Relaxed structures: Ti5VRh6

Films of Ti5VRh6 were cut with (001) or (010) faces. Each has the bulk's composition, and bare surfaces. Indices refer to the conventional cell of the ordered crystal (Immm). The in-plane lattice was held at the bulk's, and all atoms relaxed.

Ti5VRh6 (Immm), relaxed in PBEsol:
{"group": "Immm", "cell": {"a": 4.124, "b": 6.856, "c": 12.061}, "sites": [["Rh", "4h", 0, 0.2834, 0.5], ["Rh", "8l", 0, 0.231, 0.1665], ["Ti", "2a", 0, 0, 0], ["Ti", "4i", 0, 0, 0.3603], ["Ti", "4j", 0, 0.5, 0.3148], ["V", "2d", 0, 0.5, 0]]}

The (001) surface of Ti5VRh6 (Immm), 12.1 Å film, relaxed in r2SCAN:
24
Lattice="6.8794 0 0 0 4.1571 0 0 0 23.4977" pbc="T T F"
Ti 3.44 0 6.484
Rh 1.822 2.079 6.782
Rh 5.057 2.079 6.782
Ti 0 0 7.014
Rh 1.949 0 8.72
Rh 4.93 0 8.72
V 0 2.079 8.724
Ti 3.44 2.079 8.657
Ti 0 0 10.427
Rh 1.853 2.079 10.736
Rh 5.027 2.079 10.736
Ti 3.44 0 10.937
Ti 0 2.079 12.561
Rh 1.587 0 12.761
Rh 5.293 0 12.761
Ti 3.44 2.079 13.071
Ti 0 0 14.841
V 3.44 0 14.774
Rh 1.49 2.079 14.777
Rh 5.389 2.079 14.777
Ti 3.44 2.079 16.483
Rh 1.617 0 16.716
Rh 5.262 0 16.716
Ti 0 2.079 17.014

The (001) surface of Ti5VRh6 (Immm), 12.1 Å film, relaxed in PBEsol:
24
Lattice="6.8556 0 0 0 4.1237 0 0 0 23.4977" pbc="T T F"
Ti 3.428 0 6.523
Rh 1.81 2.062 6.818
Rh 5.046 2.062 6.818
Ti 0 0 7.042
Rh 1.938 0 8.741
Rh 4.917 0 8.741
V 0 2.062 8.75
Ti 3.428 2.062 8.686
Ti 0 0 10.447
Rh 1.838 2.062 10.739
Rh 5.017 2.062 10.739
Ti 3.428 0 10.948
Ti 0 2.062 12.55
Rh 1.589 0 12.758
Rh 5.266 0 12.758
Ti 3.428 2.062 13.051
V 3.428 0 14.748
Ti 0 0 14.812
Rh 1.489 2.062 14.756
Rh 5.366 2.062 14.756
Ti 3.428 2.062 16.455
Rh 1.618 0 16.68
Rh 5.238 0 16.68
Ti 0 2.062 16.974

The (010) surface of Ti5VRh6 (Immm), 10.3 Å film, spin-polarized, relaxed in r2SCAN:
36
Lattice="12.1539 0 0 0 4.1571 0 0 0 23.0229" pbc="T T F"
Rh 6.077 0 6.617
Rh 3.842 2.079 6.719
Rh 8.312 2.079 6.719
Ti 6.077 2.079 7.94
Ti 3.904 0 8.038
Ti 8.25 0 8.038
Ti 1.785 2.079 8.133
Ti 10.369 2.079 8.133
V 0 0 8.254
Rh 6.077 0 9.534
Rh 4.08 2.079 9.67
Rh 8.074 2.079 9.67
Rh 2.071 0 9.9
Rh 10.083 0 9.9
Rh 0 2.079 10.028
Ti 0 0 11.511
Ti 4.412 0 11.511
Ti 7.741 0 11.511
Ti 2.301 2.079 11.511
V 6.077 2.079 11.511
Ti 9.853 2.079 11.511
Rh 0 2.079 12.995
Rh 2.071 0 13.123
Rh 10.083 0 13.123
Rh 4.08 2.079 13.353
Rh 8.074 2.079 13.353
Rh 6.077 0 13.489
V 0 0 14.769
Ti 1.785 2.079 14.89
Ti 10.369 2.079 14.89
Ti 3.904 0 14.985
Ti 8.25 0 14.985
Ti 6.077 2.079 15.083
Rh 3.842 2.079 16.303
Rh 8.312 2.079 16.303
Rh 6.077 0 16.406

The (010) surface of Ti5VRh6 (Immm), 10.3 Å film, spin-polarized, relaxed in PBEsol:
36
Lattice="12.0606 0 0 0 4.1237 0 0 0 23.0229" pbc="T T F"
Rh 6.03 0 6.664
Rh 3.819 2.062 6.754
Rh 8.242 2.062 6.754
Ti 6.03 2.062 7.973
Ti 3.83 0 8.062
Ti 8.23 0 8.062
Ti 1.688 2.062 8.139
Ti 10.373 2.062 8.139
V 0 0 8.19
Rh 6.03 0 9.563
Rh 4.039 2.062 9.693
Rh 8.021 2.062 9.693
Rh 2.018 0 9.913
Rh 10.042 0 9.913
Rh 0 2.062 10.036
Ti 0 0 11.511
Ti 4.358 0 11.511
Ti 7.702 0 11.511
Ti 2.269 2.062 11.511
V 6.03 2.062 11.511
Ti 9.791 2.062 11.511
Rh 0 2.062 12.987
Rh 2.018 0 13.11
Rh 10.042 0 13.11
Rh 4.039 2.062 13.33
Rh 8.021 2.062 13.33
Rh 6.03 0 13.46
V 0 0 14.832
Ti 1.688 2.062 14.884
Ti 10.373 2.062 14.884
Ti 3.83 0 14.961
Ti 8.23 0 14.961
Ti 6.03 2.062 15.05
Rh 3.819 2.062 16.269
Rh 8.242 2.062 16.269
Rh 6.03 0 16.359
